Relaxed structures: Hf4ZrRh

In Hf4ZrRh, every Hf atom was replaced by Sc, Ti or Ta. Each began in the structure of Hf4ZrRh, and the atoms and the lattice relaxed within its symmetry.

Hf4ZrRh (P4/mmm), relaxed in r2SCAN+SOC (our DFT code):
{"group": "P4/mmm", "cell": {"a": 3.226, "c": 11.933}, "sites": [["Hf", "2g", 0, 0, 0.3625], ["Hf", "2h", 0.5, 0.5, 0.1899], ["Rh", "1d", 0.5, 0.5, 0.5], ["Zr", "1a", 0, 0, 0]]}

Hf4ZrRh (P4/mmm), relaxed in TM (VASP):
{"group": "P4/mmm", "cell": {"a": 3.21, "c": 11.838}, "sites": [["Hf", "2g", 0, 0, 0.3619], ["Hf", "2h", 0.5, 0.5, 0.1892], ["Rh", "1d", 0.5, 0.5, 0.5], ["Zr", "1a", 0, 0, 0]]}

Hf4ZrRh (P4/mmm), relaxed in HSE06 (our DFT code):
{"group": "P4/mmm", "cell": {"a": 3.229, "c": 12.053}, "sites": [["Hf", "2g", 0, 0, 0.3632], ["Hf", "2h", 0.5, 0.5, 0.1907], ["Rh", "1d", 0.5, 0.5, 0.5], ["Zr", "1a", 0, 0, 0]]}

Hf4ZrRh (P4/mmm), relaxed in HISS (our DFT code):
{"group": "P4/mmm", "cell": {"a": 3.214, "c": 12.217}, "sites": [["Hf", "2g", 0, 0, 0.3635], ["Hf", "2h", 0.5, 0.5, 0.1926], ["Rh", "1d", 0.5, 0.5, 0.5], ["Zr", "1a", 0, 0, 0]]}

Sc4ZrRh (P4/mmm), relaxed in PBEsol (our DFT code):
{"group": "P4/mmm", "cell": {"a": 3.211, "c": 12.267}, "sites": [["Rh", "1d", 0.5, 0.5, 0.5], ["Sc", "2g", 0, 0, 0.3738], ["Sc", "2h", 0.5, 0.5, 0.1747], ["Zr", "1a", 0, 0, 0]]}

Sc4ZrRh (P4/mmm), relaxed in r2SCAN+SOC (our DFT code):
{"group": "P4/mmm", "cell": {"a": 3.256, "c": 12.487}, "sites": [["Rh", "1d", 0.5, 0.5, 0.5], ["Sc", "2g", 0, 0, 0.3762], ["Sc", "2h", 0.5, 0.5, 0.1753], ["Zr", "1a", 0, 0, 0]]}

Sc4ZrRh (P4/mmm), relaxed in TM (VASP):
{"group": "P4/mmm", "cell": {"a": 3.237, "c": 12.413}, "sites": [["Rh", "1d", 0.5, 0.5, 0.5], ["Sc", "2g", 0, 0, 0.3731], ["Sc", "2h", 0.5, 0.5, 0.176], ["Zr", "1a", 0, 0, 0]]}

Sc4ZrRh (P4/mmm), relaxed in HSE06 (our DFT code):
{"group": "P4/mmm", "cell": {"a": 3.27, "c": 12.472}, "sites": [["Rh", "1d", 0.5, 0.5, 0.5], ["Sc", "2g", 0, 0, 0.3776], ["Sc", "2h", 0.5, 0.5, 0.174], ["Zr", "1a", 0, 0, 0]]}

Sc4ZrRh (P4/mmm), relaxed in HISS (our DFT code):
{"group": "P4/mmm", "cell": {"a": 3.279, "c": 12.464}, "sites": [["Rh", "1d", 0.5, 0.5, 0.5], ["Sc", "2g", 0, 0, 0.3781], ["Sc", "2h", 0.5, 0.5, 0.1744], ["Zr", "1a", 0, 0, 0]]}

Ti4ZrRh (P4/mmm), relaxed in PBEsol (our DFT code):
{"group": "P4/mmm", "cell": {"a": 3.019, "c": 11.019}, "sites": [["Rh", "1d", 0.5, 0.5, 0.5], ["Ti", "2g", 0, 0, 0.3568], ["Ti", "2h", 0.5, 0.5, 0.1959], ["Zr", "1a", 0, 0, 0]]}

Ti4ZrRh (P4/mmm), relaxed in r2SCAN+SOC (our DFT code):
{"group": "P4/mmm", "cell": {"a": 3.038, "c": 11.247}, "sites": [["Rh", "1d", 0.5, 0.5, 0.5], ["Ti", "2g", 0, 0, 0.3584], ["Ti", "2h", 0.5, 0.5, 0.1982], ["Zr", "1a", 0, 0, 0]]}

Ti4ZrRh (P4/mmm), relaxed in TM (VASP):
{"group": "P4/mmm", "cell": {"a": 3.038, "c": 11.151}, "sites": [["Rh", "1d", 0.5, 0.5, 0.5], ["Ti", "2g", 0, 0, 0.3572], ["Ti", "2h", 0.5, 0.5, 0.1961], ["Zr", "1a", 0, 0, 0]]}

Ti4ZrRh (P4/mmm), relaxed in HSE06 (our DFT code):
{"group": "P4/mmm", "cell": {"a": 3.012, "c": 11.383}, "sites": [["Rh", "1d", 0.5, 0.5, 0.5], ["Ti", "2g", 0, 0, 0.3586], ["Ti", "2h", 0.5, 0.5, 0.2007], ["Zr", "1a", 0, 0, 0]]}

Ti4ZrRh (P4/mmm), relaxed in HISS (our DFT code):
{"group": "P4/mmm", "cell": {"a": 3.003, "c": 11.415}, "sites": [["Rh", "1d", 0.5, 0.5, 0.5], ["Ti", "2g", 0, 0, 0.359], ["Ti", "2h", 0.5, 0.5, 0.2019], ["Zr", "1a", 0, 0, 0]]}

Ta4ZrRh (P4/mmm), relaxed in PBEsol (our DFT code):
{"group": "P4/mmm", "cell": {"a": 3.253, "c": 9.947}, "sites": [["Rh", "1d", 0.5, 0.5, 0.5], ["Ta", "2g", 0, 0, 0.3438], ["Ta", "2h", 0.5, 0.5, 0.1828], ["Zr", "1a", 0, 0, 0]]}

Ta4ZrRh (P4/mmm), relaxed in r2SCAN+SOC (our DFT code):
{"group": "P4/mmm", "cell": {"a": 3.268, "c": 10.102}, "sites": [["Rh", "1d", 0.5, 0.5, 0.5], ["Ta", "2g", 0, 0, 0.3448], ["Ta", "2h", 0.5, 0.5, 0.1853], ["Zr", "1a", 0, 0, 0]]}

Ta4ZrRh (P4/mmm), relaxed in TM (VASP):
{"group": "P4/mmm", "cell": {"a": 3.263, "c": 10.05}, "sites": [["Rh", "1d", 0.5, 0.5, 0.5], ["Ta", "2g", 0, 0, 0.3441], ["Ta", "2h", 0.5, 0.5, 0.1842], ["Zr", "1a", 0, 0, 0]]}

Ta4ZrRh (P4/mmm), relaxed in HSE06 (our DFT code):
{"group": "P4/mmm", "cell": {"a": 3.257, "c": 10.168}, "sites": [["Rh", "1d", 0.5, 0.5, 0.5], ["Ta", "2g", 0, 0, 0.345], ["Ta", "2h", 0.5, 0.5, 0.1858], ["Zr", "1a", 0, 0, 0]]}

Ta4ZrRh (P4/mmm), relaxed in HISS (our DFT code):
{"group": "P4/mmm", "cell": {"a": 3.25, "c": 10.2}, "sites": [["Rh", "1d", 0.5, 0.5, 0.5], ["Ta", "2g", 0, 0, 0.3458], ["Ta", "2h", 0.5, 0.5, 0.1866], ["Zr", "1a", 0, 0, 0]]}

Ti4ZrRh (P4/mmm), held on the lattice of Hf4ZrRh, relaxed in r2SCAN (our DFT code):
{"group": "P4/mmm", "cell": {"a": 3.228, "c": 11.946}, "sites": [["Rh", "1d", 0.5, 0.5, 0.5], ["Ti", "2g", 0, 0, 0.366], ["Ti", "2h", 0.5, 0.5, 0.2071], ["Zr", "1a", 0, 0, 0]]}

Ti4ZrRh (P4/mmm), held on the lattice of Hf4ZrRh, relaxed in PBEsol (our DFT code):
{"group": "P4/mmm", "cell": {"a": 3.206, "c": 11.718}, "sites": [["Rh", "1d", 0.5, 0.5, 0.5], ["Ti", "2g", 0, 0, 0.3647], ["Ti", "2h", 0.5, 0.5, 0.2047], ["Zr", "1a", 0, 0, 0]]}

Ti4ZrRh (P4/mmm), held on the lattice of Hf4ZrRh, relaxed in r2SCAN+SOC (our DFT code):
{"group": "P4/mmm", "cell": {"a": 3.226, "c": 11.933}, "sites": [["Rh", "1d", 0.5, 0.5, 0.5], ["Ti", "2g", 0, 0, 0.3658], ["Ti", "2h", 0.5, 0.5, 0.2068], ["Zr", "1a", 0, 0, 0]]}

Ti4ZrRh (P4/mmm), held on the lattice of Hf4ZrRh, relaxed in HSE06 (our DFT code):
{"group": "P4/mmm", "cell": {"a": 3.229, "c": 12.053}, "sites": [["Rh", "1d", 0.5, 0.5, 0.5], ["Ti", "2g", 0, 0, 0.3648], ["Ti", "2h", 0.5, 0.5, 0.2088], ["Zr", "1a", 0, 0, 0]]}

Ti4ZrRh (P4/mmm), held on the lattice of Hf4ZrRh, relaxed in HISS (our DFT code):
{"group": "P4/mmm", "cell": {"a": 3.214, "c": 12.219}, "sites": [["Rh", "1d", 0.5, 0.5, 0.5], ["Ti", "2g", 0, 0, 0.3659], ["Ti", "2h", 0.5, 0.5, 0.2128], ["Zr", "1a", 0, 0, 0]]}
